Relaxed structures: HfSn2SiO8

One point defect at a time was put into HfSn2SiO8: Si vacancy; Sn vacancy (8-fold site); Hf vacancy. The perfect cell has 48 atoms. Its lattice was held, and the atoms relaxed.

HfSn2SiO8 (I-4m2), relaxed in r2SCAN:
{"group": "I-4m2", "cell": {"a": 6.706, "c": 6.36}, "sites": [["Hf", "2d", 0, 0.5, 0.75], ["O", "8i", 0, 0.1943, 0.7192], ["O", "8i", 0, 0.3206, 0.0736], ["Si", "2c", 0, 0.5, 0.25], ["Sn", "2a", 0, 0, 0], ["Sn", "2b", 0, 0, 0.5]]}

A neutral Si vacancy in HfSn2SiO8 (I-4m2), 48-atom cell, spin-polarized, relaxed in r2SCAN:
{"group": "I-42m", "cell": {"a": 9.483, "c": 12.72}, "sites": [["Hf", "4c", 0, 0.5, 0], ["Hf", "4e", 0, 0, 0.2379], ["O", "8i", 0.0903, 0.0903, 0.9152], ["O", "8i", 0.1002, 0.1002, 0.378], ["O", "8i", 0.1508, 0.1508, 0.2188], ["O", "8i", 0.1532, 0.1532, 0.7421], ["O", "16j", 0.0878, 0.4086, 0.8381], ["O", "16j", 0.1498, 0.3436, 0.5146], ["Si", "2a", 0, 0, 0], ["Si", "4d", 0, 0.5, 0.25], ["Sn", "8i", 0.2381, 0.2381, 0.6237], ["Sn", "8i", 0.2448, 0.2448, 0.8761]]}

A neutral Si vacancy in HfSn2SiO8 (I-4m2), 48-atom cell, spin-polarized, relaxed in PBEsol:
{"group": "I-42m", "cell": {"a": 9.505, "c": 12.709}, "sites": [["Hf", "4c", 0, 0.5, 0], ["Hf", "4e", 0, 0, 0.2364], ["O", "8i", 0.0904, 0.0904, 0.9148], ["O", "8i", 0.1004, 0.1004, 0.3729], ["O", "8i", 0.1499, 0.1499, 0.2149], ["O", "8i", 0.1534, 0.1534, 0.7444], ["O", "16j", 0.0879, 0.4099, 0.8396], ["O", "16j", 0.1489, 0.3431, 0.5145], ["Si", "2a", 0, 0, 0], ["Si", "4d", 0, 0.5, 0.25], ["Sn", "8i", 0.2352, 0.2352, 0.6236], ["Sn", "8i", 0.2458, 0.2458, 0.877]]}

A neutral Sn vacancy (8-fold site) in HfSn2SiO8 (I-4m2), 48-atom cell, spin-polarized, relaxed in r2SCAN:
{"group": "I-42m", "cell": {"a": 9.483, "c": 12.72}, "sites": [["Hf", "8i", 0.2478, 0.2478, 0.8632], ["O", "8i", 0.097, 0.097, 0.3693], ["O", "8i", 0.1076, 0.1076, 0.8365], ["O", "8i", 0.1492, 0.1492, 0.562], ["O", "8i", 0.1892, 0.1892, 0.0213], ["O", "16j", 0.0885, 0.3962, 0.3888], ["O", "16j", 0.1439, 0.3255, 0.2131], ["Si", "8i", 0.2493, 0.2493, 0.1312], ["Sn", "2b", 0, 0, 0.5], ["Sn", "4c", 0, 0.5, 0], ["Sn", "4d", 0, 0.5, 0.25], ["Sn", "4e", 0, 0, 0.2555]]}

A neutral Sn vacancy (8-fold site) in HfSn2SiO8 (I-4m2), 48-atom cell, spin-polarized, relaxed in PBEsol:
{"group": "I-42m", "cell": {"a": 9.505, "c": 12.709}, "sites": [["Hf", "8i", 0.2477, 0.2477, 0.8621], ["O", "8i", 0.0975, 0.0975, 0.3685], ["O", "8i", 0.1072, 0.1072, 0.8384], ["O", "8i", 0.1461, 0.1461, 0.5627], ["O", "8i", 0.1908, 0.1908, 0.0195], ["O", "16j", 0.0883, 0.3956, 0.3881], ["O", "16j", 0.1449, 0.3256, 0.2135], ["Si", "8i", 0.2491, 0.2491, 0.6297], ["Sn", "2b", 0, 0, 0.5], ["Sn", "4c", 0, 0.5, 0], ["Sn", "4d", 0, 0.5, 0.25], ["Sn", "4e", 0, 0, 0.2547]]}

A neutral Hf vacancy in HfSn2SiO8 (I-4m2), 48-atom cell, spin-polarized, relaxed in r2SCAN:
{"group": "I-42m", "cell": {"a": 9.483, "c": 12.72}, "sites": [["Hf", "2a", 0, 0, 0], ["Hf", "4d", 0, 0.5, 0.25], ["O", "8i", 0.0901, 0.0901, 0.1506], ["O", "8i", 0.0981, 0.0981, 0.6908], ["O", "8i", 0.1444, 0.1444, 0.5052], ["O", "8i", 0.1569, 0.1569, 0.9767], ["O", "16j", 0.0877, 0.4087, 0.5886], ["O", "16j", 0.1408, 0.3344, 0.2689], ["Si", "4c", 0, 0.5, 0], ["Si", "4e", 0, 0, 0.2365], ["Sn", "8i", 0.2304, 0.2304, 0.3815], ["Sn", "8i", 0.2465, 0.2465, 0.1272]]}

A neutral Hf vacancy in HfSn2SiO8 (I-4m2), 48-atom cell, spin-polarized, relaxed in PBEsol:
{"group": "I-42m", "cell": {"a": 9.505, "c": 12.709}, "sites": [["Hf", "2a", 0, 0, 0], ["Hf", "4d", 0, 0.5, 0.25], ["O", "8i", 0.0897, 0.0897, 0.1495], ["O", "8i", 0.0991, 0.0991, 0.6912], ["O", "8i", 0.1444, 0.1444, 0.5066], ["O", "8i", 0.1567, 0.1567, 0.977], ["O", "16j", 0.0873, 0.4096, 0.5901], ["O", "16j", 0.1395, 0.3337, 0.269], ["Si", "4c", 0, 0.5, 0], ["Si", "4e", 0, 0, 0.2373], ["Sn", "8i", 0.2297, 0.2297, 0.3822], ["Sn", "8i", 0.2469, 0.2469, 0.128]]}
